Relaxed structures: TaNb2As

Films of TaNb2As were cut with (100) or (110) faces. Each has the bulk's composition, and bare surfaces. Indices refer to the conventional cell of the ordered crystal (I-4). The in-plane lattice was held at the bulk's, and all atoms relaxed.

TaNb2As (I-4), relaxed in PBEsol:
{"group": "I-4", "cell": {"a": 10.278, "c": 5.128}, "sites": [["As", "8g", 0.0259, 0.709, 0.5126], ["Nb", "8g", 0.0155, 0.6441, 0.0127], ["Nb", "8g", 0.0833, 0.096, 0.2368], ["Ta", "8g", 0.1914, 0.2164, 0.7567]]}

The (100) surface of TaNb2As (I-4), 10.3 Å film, relaxed in r2SCAN:
32
Lattice="5.1655 0 0 0 10.352 0 0 0 22.9587" pbc="T T F"
As 2.775 2.968 6.562
Nb 0.159 3.47 6.881
Nb 1.005 9.385 7.366
Nb 3.99 0.689 7.61
Nb 2.526 5.344 7.872
As 5.1 5.73 8.104
Ta 3.835 8.085 8.393
Ta 1.38 1.934 8.575
Ta 3.927 3.398 9.229
As 2.394 9.973 9.415
Ta 1.338 7.398 9.552
Nb 4.997 10.241 10
Nb 1.344 4.345 10.37
Nb 3.861 6.123 10.561
As 0.049 2.214 11.206
Nb 2.646 1.515 11.253
Nb 2.646 8.837 11.705
As 0.049 8.138 11.753
Nb 3.861 4.229 12.397
Nb 1.344 6.007 12.589
Nb 4.997 0.111 12.959
Ta 1.338 2.954 13.407
As 2.394 0.379 13.544
Ta 3.927 6.954 13.73
Ta 1.38 8.418 14.383
Ta 3.835 2.267 14.566
As 5.1 4.622 14.855
Nb 2.526 5.008 15.087
Nb 3.99 9.663 15.348
Nb 1.005 0.967 15.593
Nb 0.159 6.882 16.078
As 2.775 7.384 16.397

The (100) surface of TaNb2As (I-4), 10.3 Å film, relaxed in PBEsol:
32
Lattice="5.128 0 0 0 10.2777 0 0 0 22.9587" pbc="T T F"
As 2.743 2.948 6.586
Nb 0.145 3.439 6.901
Nb 1.01 9.359 7.393
Nb 3.962 0.7 7.625
Nb 2.503 5.307 7.881
As 5.058 5.69 8.113
Ta 3.806 8.034 8.392
Ta 1.371 1.926 8.604
Ta 3.893 3.37 9.246
As 2.397 9.913 9.432
Ta 1.325 7.346 9.553
Nb 4.98 10.152 10.025
Nb 1.333 4.321 10.385
Nb 3.825 6.079 10.56
As 0.05 2.201 11.21
Nb 2.625 1.509 11.255
As 0.05 8.076 11.749
Nb 2.625 8.768 11.704
Nb 3.825 4.199 12.399
Nb 1.333 5.957 12.574
Nb 4.98 0.126 12.933
Ta 1.325 2.931 13.405
As 2.397 0.365 13.527
Ta 3.893 6.908 13.712
Ta 1.371 8.352 14.355
Ta 3.806 2.244 14.567
As 5.058 4.588 14.846
Nb 2.503 4.971 15.078
Nb 3.962 9.577 15.334
Nb 1.01 0.919 15.565
Nb 0.145 6.839 16.058
As 2.743 7.33 16.372

The (110) surface of TaNb2As (I-4), 14.5 Å film, relaxed in r2SCAN:
32
Lattice="7.7622 -0.0002 0 -1.7186 4.8712 0 0 0 26.1939" pbc="T T F"
As 1.694 0.495 6.67
Nb 1.288 3.139 6.849
Ta 6.961 1.232 6.931
Nb 4.069 1.524 7.188
As 3.692 4.084 7.321
Nb 6.27 3.556 8.052
Ta 1.349 4.545 9.15
Nb 0.743 1.641 9.297
Nb 5.926 0.801 9.54
Ta 3.596 2.633 9.626
Nb -1.208 3.586 10.759
As 2.151 0.802 11.344
As 4.243 4.152 11.79
Nb 1.686 3.374 11.901
Nb 4.559 1.539 12.171
Ta -0.265 1.301 12.417
Ta 6.293 3.614 13.777
Nb 2.388 0.773 14.023
Nb 3.473 4.005 14.292
As 0.994 3.006 14.404
As 4.725 1.71 14.85
Nb 7.312 1.114 15.435
Ta 2.451 2.229 16.568
Nb 0.068 4.212 16.654
Nb 5.294 3.247 16.896
Ta 4.719 0.257 17.044
Nb -0.211 1.27 18.142
As 1.465 3.299 18.873
Nb 2.779 1.069 19.006
Ta -1.009 3.898 19.263
Nb 3.93 4.071 19.345
As 5.273 1.758 19.524

The (110) surface of TaNb2As (I-4), 14.5 Å film, relaxed in PBEsol:
32
Lattice="7.7065 0 0 -1.7061 4.8359 0 0 0 26.1939" pbc="T T F"
As 1.747 0.501 6.752
Ta 6.974 1.261 6.936
Nb 1.352 3.128 6.924
Nb 4.109 1.524 7.215
As 3.74 4.074 7.345
Nb 6.273 3.552 8.101
Ta 1.409 4.546 9.216
Nb 0.768 1.645 9.33
Nb 5.937 0.811 9.558
Ta 3.608 2.624 9.639
Nb -1.182 3.566 10.784
As 2.132 0.804 11.378
As 4.21 4.122 11.787
Nb 1.668 3.36 11.921
Nb 4.528 1.526 12.166
Ta -0.268 1.294 12.427
Ta 6.25 3.593 13.767
Nb 2.371 0.765 14.028
Nb 3.447 3.988 14.273
As 0.989 2.985 14.407
As 4.688 1.706 14.816
Nb 7.243 1.1 15.41
Ta 2.398 2.197 16.555
Nb 0.016 4.16 16.635
Nb 5.223 3.217 16.864
Ta 4.61 0.237 16.978
Nb -0.26 1.247 18.093
As 1.385 3.243 18.849
Nb 2.698 1.025 18.979
Ta -1.074 3.859 19.258
Nb 3.838 4.005 19.27
As 5.179 1.711 19.442
